Relaxed structures: ScPd2Cu

In ScPd2Cu, one Cu atom in 8 was replaced by Co, Zn or Ag. All runs used one cell of 32 atoms, in which the atoms and the lattice relaxed.

ScPd2Cu (P4/mmm), relaxed in PBEsol:
{"group": "P4/mmm", "cell": {"a": 3.986, "c": 3.682}, "sites": [["Cu", "1c", 0.5, 0.5, 0], ["Pd", "2e", 0, 0.5, 0.5], ["Sc", "1a", 0, 0, 0]]}

ScPd2Cu (P4/mmm), relaxed in r2SCAN+rVV10:
{"group": "P4/mmm", "cell": {"a": 4.004, "c": 3.683}, "sites": [["Cu", "1c", 0.5, 0.5, 0], ["Pd", "2e", 0, 0.5, 0.5], ["Sc", "1a", 0, 0, 0]]}

ScPd2Cu (P4/mmm), relaxed in HSE06:
{"group": "P4/mmm", "cell": {"a": 4.048, "c": 3.688}, "sites": [["Cu", "1c", 0.5, 0.5, 0], ["Pd", "2e", 0, 0.5, 0.5], ["Sc", "1a", 0, 0, 0]]}

Co substituting for Cu in ScPd2Cu (P4/mmm), 1 in 8, relaxed in r2SCAN:
{"group": "I4/mmm", "cell": {"a": 7.977, "c": 14.966}, "sites": [["Co", "2b", 0, 0, 0.5], ["Cu", "2a", 0, 0, 0], ["Cu", "4c", 0, 0.5, 0], ["Cu", "4d", 0, 0.5, 0.25], ["Cu", "4e", 0, 0, 0.2473], ["Pd", "16n", 0, 0.2493, 0.3726], ["Pd", "16n", 0, 0.2503, 0.1237], ["Sc", "8f", 0.25, 0.25, 0.25], ["Sc", "8h", 0.2407, 0.2407, 0.5]]}

Co substituting for Cu in ScPd2Cu (P4/mmm), 1 in 8, relaxed in PBEsol:
{"group": "I4/mmm", "cell": {"a": 7.908, "c": 14.9}, "sites": [["Co", "2b", 0, 0, 0.5], ["Cu", "2a", 0, 0, 0], ["Cu", "4c", 0, 0.5, 0], ["Cu", "4d", 0, 0.5, 0.25], ["Cu", "4e", 0, 0, 0.2473], ["Pd", "16n", 0, 0.2492, 0.3727], ["Pd", "16n", 0, 0.2504, 0.1238], ["Sc", "8f", 0.25, 0.25, 0.25], ["Sc", "8h", 0.2411, 0.2411, 0.5]]}

Co substituting for Cu in ScPd2Cu (P4/mmm), 1 in 8, relaxed in r2SCAN+rVV10:
{"group": "I4/mmm", "cell": {"a": 7.943, "c": 14.904}, "sites": [["Co", "2b", 0, 0, 0.5], ["Cu", "2a", 0, 0, 0], ["Cu", "4c", 0, 0.5, 0], ["Cu", "4d", 0, 0.5, 0.25], ["Cu", "4e", 0, 0, 0.2473], ["Pd", "16n", 0, 0.2493, 0.3726], ["Pd", "16n", 0, 0.2503, 0.1237], ["Sc", "8f", 0.25, 0.25, 0.25], ["Sc", "8h", 0.241, 0.241, 0.5]]}

Co substituting for Cu in ScPd2Cu (P4/mmm), 1 in 8, relaxed in HSE06:
{"group": "I4/mmm", "cell": {"a": 8.017, "c": 14.956}, "sites": [["Co", "2b", 0, 0, 0.5], ["Cu", "2a", 0, 0, 0], ["Cu", "4c", 0, 0.5, 0], ["Cu", "4d", 0, 0.5, 0.25], ["Cu", "4e", 0, 0, 0.2469], ["Pd", "16n", 0, 0.249, 0.3723], ["Pd", "16n", 0, 0.2505, 0.1235], ["Sc", "8f", 0.25, 0.25, 0.25], ["Sc", "8h", 0.2388, 0.2388, 0.5]]}

Zn substituting for Cu in ScPd2Cu (P4/mmm), 1 in 8, relaxed in r2SCAN:
{"group": "I4/mmm", "cell": {"a": 8.064, "c": 14.818}, "sites": [["Cu", "2a", 0, 0, 0], ["Cu", "4c", 0, 0.5, 0], ["Cu", "4d", 0, 0.5, 0.25], ["Cu", "4e", 0, 0, 0.2516], ["Pd", "16n", 0, 0.2497, 0.126], ["Pd", "16n", 0, 0.2513, 0.3762], ["Sc", "8f", 0.25, 0.25, 0.25], ["Sc", "8h", 0.2449, 0.2449, 0], ["Zn", "2b", 0, 0, 0.5]]}

Zn substituting for Cu in ScPd2Cu (P4/mmm), 1 in 8, relaxed in PBEsol:
{"group": "I4/mmm", "cell": {"a": 7.993, "c": 14.755}, "sites": [["Cu", "2a", 0, 0, 0], ["Cu", "4c", 0, 0.5, 0], ["Cu", "4d", 0, 0.5, 0.25], ["Cu", "4e", 0, 0, 0.2515], ["Pd", "16n", 0, 0.2497, 0.126], ["Pd", "16n", 0, 0.2513, 0.3761], ["Sc", "8f", 0.25, 0.25, 0.25], ["Sc", "8h", 0.2451, 0.2451, 0], ["Zn", "2b", 0, 0, 0.5]]}

Zn substituting for Cu in ScPd2Cu (P4/mmm), 1 in 8, relaxed in r2SCAN+rVV10:
{"group": "I4/mmm", "cell": {"a": 8.029, "c": 14.758}, "sites": [["Cu", "2b", 0, 0, 0.5], ["Cu", "4c", 0, 0.5, 0], ["Cu", "4d", 0, 0.5, 0.25], ["Cu", "4e", 0, 0, 0.2484], ["Pd", "16n", 0, 0.2497, 0.374], ["Pd", "16n", 0, 0.2513, 0.1238], ["Sc", "8f", 0.25, 0.25, 0.25], ["Sc", "8h", 0.245, 0.245, 0.5], ["Zn", "2a", 0, 0, 0]]}

Zn substituting for Cu in ScPd2Cu (P4/mmm), 1 in 8, relaxed in HSE06:
{"group": "I4/mmm", "cell": {"a": 8.12, "c": 14.787}, "sites": [["Cu", "2a", 0, 0, 0], ["Cu", "4c", 0, 0.5, 0], ["Cu", "4d", 0, 0.5, 0.25], ["Cu", "4e", 0, 0, 0.2518], ["Pd", "16n", 0, 0.2496, 0.1261], ["Pd", "16n", 0, 0.2509, 0.3764], ["Sc", "8f", 0.25, 0.25, 0.25], ["Sc", "8h", 0.2445, 0.2445, 0], ["Zn", "2b", 0, 0, 0.5]]}

Ag substituting for Cu in ScPd2Cu (P4/mmm), 1 in 8, relaxed in r2SCAN:
{"group": "I4/mmm", "cell": {"a": 8.073, "c": 14.84}, "sites": [["Ag", "2a", 0, 0, 0], ["Cu", "2b", 0, 0, 0.5], ["Cu", "4c", 0, 0.5, 0], ["Cu", "4d", 0, 0.5, 0.25], ["Cu", "4e", 0, 0, 0.2492], ["Pd", "16n", 0, 0.2492, 0.3746], ["Pd", "16n", 0, 0.2543, 0.1271], ["Sc", "8f", 0.25, 0.25, 0.25], ["Sc", "8h", 0.247, 0.247, 0.5]]}

Ag substituting for Cu in ScPd2Cu (P4/mmm), 1 in 8, relaxed in PBEsol:
{"group": "I4/mmm", "cell": {"a": 7.999, "c": 14.782}, "sites": [["Ag", "2b", 0, 0, 0.5], ["Cu", "2a", 0, 0, 0], ["Cu", "4c", 0, 0.5, 0], ["Cu", "4d", 0, 0.5, 0.25], ["Cu", "4e", 0, 0, 0.2506], ["Pd", "16n", 0, 0.2493, 0.1253], ["Pd", "16n", 0, 0.2539, 0.3729], ["Sc", "8f", 0.25, 0.25, 0.25], ["Sc", "8h", 0.2472, 0.2472, 0]]}

Ag substituting for Cu in ScPd2Cu (P4/mmm), 1 in 8, relaxed in r2SCAN+rVV10:
{"group": "I4/mmm", "cell": {"a": 8.037, "c": 14.784}, "sites": [["Ag", "2b", 0, 0, 0.5], ["Cu", "2a", 0, 0, 0], ["Cu", "4c", 0, 0.5, 0], ["Cu", "4d", 0, 0.5, 0.25], ["Cu", "4e", 0, 0, 0.2507], ["Pd", "16n", 0, 0.2492, 0.1254], ["Pd", "16n", 0, 0.2542, 0.3729], ["Sc", "8f", 0.25, 0.25, 0.25], ["Sc", "8h", 0.2471, 0.2471, 0]]}

Ag substituting for Cu in ScPd2Cu (P4/mmm), 1 in 8, relaxed in HSE06:
{"group": "I4/mmm", "cell": {"a": 8.125, "c": 14.806}, "sites": [["Ag", "2a", 0, 0, 0], ["Cu", "2b", 0, 0, 0.5], ["Cu", "4c", 0, 0.5, 0], ["Cu", "4d", 0, 0.5, 0.25], ["Cu", "4e", 0, 0, 0.2494], ["Pd", "16n", 0, 0.2493, 0.3747], ["Pd", "16n", 0, 0.254, 0.1271], ["Sc", "8f", 0.25, 0.25, 0.25], ["Sc", "8h", 0.2473, 0.2473, 0.5]]}
